Relaxed structures: AgCuIn2Se4

In AgCuIn2Se4, a fraction x of the In atoms was replaced by Tl. Every composition used one cell of 8 atoms with 2 of these sites, and the atoms and the lattice relaxed.

AgCuIn2Se4 (I-42m), relaxed in WC (GPAW):
{"group": "I-42m", "cell": {"a": 5.916, "c": 11.729}, "sites": [["Ag", "2a", 0, 0, 0], ["Cu", "2b", 0, 0, 0.5], ["In", "4d", 0, 0.5, 0.25], ["Se", "8i", 0.235, 0.235, 0.6159]]}

AgCuIn2Se4 (I-42m), relaxed in B1WC (VASP):
{"group": "I-42m", "cell": {"a": 5.878, "c": 11.753}, "sites": [["Ag", "2a", 0, 0, 0], ["Cu", "2b", 0, 0, 0.5], ["In", "4d", 0, 0.5, 0.25], ["Se", "8i", 0.2352, 0.2352, 0.618]]}

AgCuIn2Se4 (I-42m), relaxed in LDA (CP2K):
{"group": "I-42m", "cell": {"a": 5.87, "c": 11.648}, "sites": [["Ag", "2a", 0, 0, 0], ["Cu", "2b", 0, 0, 0.5], ["In", "4d", 0, 0.5, 0.25], ["Se", "8i", 0.235, 0.235, 0.6152]]}

AgCuTlInSe4 (I-4), relaxed in PBEsol (our DFT code):
{"group": "I-4", "cell": {"a": 5.991, "c": 11.661}, "sites": [["Ag", "2a", 0, 0, 0], ["Cu", "2b", 0, 0, 0.5], ["In", "2c", 0, 0.5, 0.25], ["Se", "8g", 0.2282, 0.7588, 0.3883], ["Tl", "2d", 0, 0.5, 0.75]]}

AgCuTlInSe4 (I-4), relaxed in WC (GPAW):
{"group": "I-4", "cell": {"a": 5.99, "c": 11.683}, "sites": [["Ag", "2a", 0, 0, 0], ["Cu", "2b", 0, 0, 0.5], ["In", "2c", 0, 0.5, 0.25], ["Se", "8g", 0.2288, 0.7587, 0.3876], ["Tl", "2d", 0, 0.5, 0.75]]}

AgCuTlInSe4 (I-4), relaxed in LDA (CP2K):
{"group": "I-4", "cell": {"a": 5.942, "c": 11.619}, "sites": [["Ag", "2a", 0, 0, 0], ["Cu", "2b", 0, 0, 0.5], ["In", "2c", 0, 0.5, 0.25], ["Se", "8g", 0.2286, 0.7584, 0.3884], ["Tl", "2d", 0, 0.5, 0.75]]}

AgCuTl2Se4 (I-42m), relaxed in PBEsol (our DFT code):
{"group": "I-42m", "cell": {"a": 6.05, "c": 11.677}, "sites": [["Ag", "2a", 0, 0, 0], ["Cu", "2b", 0, 0, 0.5], ["Se", "8i", 0.2347, 0.2347, 0.6083], ["Tl", "4d", 0, 0.5, 0.25]]}

AgCuTl2Se4 (I-42m), relaxed in LDA (CP2K):
{"group": "I-42m", "cell": {"a": 5.998, "c": 11.646}, "sites": [["Ag", "2a", 0, 0, 0], ["Cu", "2b", 0, 0, 0.5], ["Se", "8i", 0.2352, 0.2352, 0.6082], ["Tl", "4d", 0, 0.5, 0.25]]}
